Relaxed structures: InGaNAs

In InGaNAs, every Ga atom was replaced by B or V. Each began in the structure of InGaNAs, and the atoms and the lattice relaxed within its symmetry.

InGaNAs (R3m), relaxed in LDA (CP2K):
{"group": "R3m", "cell": {"a": 3.601, "c": 19.643}, "sites": [["As", "3a", 0, 0, 0.1133], ["Ga", "3a", 0, 0, 0.9865], ["In", "3a", 0, 0, 0.5201], ["N", "3a", 0, 0, 0.63]]}

InBNAs (R3m), unstable to distortion according to a learned potential, relaxed in r2SCAN (our DFT code):
{"group": "R3m", "cell": {"a": 2.761, "c": 24.813}, "sites": [["As", "3a", 0, 0, 0.0783], ["B", "3a", 0, 0, 0.988], ["In", "3a", 0, 0, 0.5444], ["N", "3a", 0, 0, 0.6394]]}

InBNAs (R3m), unstable to distortion according to a learned potential, relaxed in PBEsol (our DFT code):
{"group": "R3m", "cell": {"a": 2.745, "c": 24.401}, "sites": [["As", "3a", 0, 0, 0.0805], ["B", "3a", 0, 0, 0.9875], ["In", "3a", 0, 0, 0.5419], ["N", "3a", 0, 0, 0.6401]]}

InBNAs (R3m), unstable to distortion according to a learned potential, relaxed in LDA (CP2K):
{"group": "R3m", "cell": {"a": 2.732, "c": 24.237}, "sites": [["As", "3a", 0, 0, 0.0802], ["B", "3a", 0, 0, 0.9876], ["In", "3a", 0, 0, 0.5422], ["N", "3a", 0, 0, 0.64]]}

InVNAs (R3m), unstable to distortion according to a learned potential, relaxed in PBEsol (our DFT code) (doubtful):
{"group": "R3m", "cell": {"a": 3.006, "c": 25.494}, "sites": [["As", "3a", 0, 0, 0.9107], ["In", "3a", 0, 0, 0.4648], ["N", "3a", 0, 0, 0.3677], ["V", "3a", 0, 0, 0.0067]]}

InVNAs (R3m), unstable to distortion according to a learned potential, relaxed in LDA (CP2K) (doubtful):
{"group": "R3m", "cell": {"a": 2.984, "c": 25.312}, "sites": [["As", "3a", 0, 0, 0.9107], ["In", "3a", 0, 0, 0.4645], ["N", "3a", 0, 0, 0.368], ["V", "3a", 0, 0, 0.0068]]}
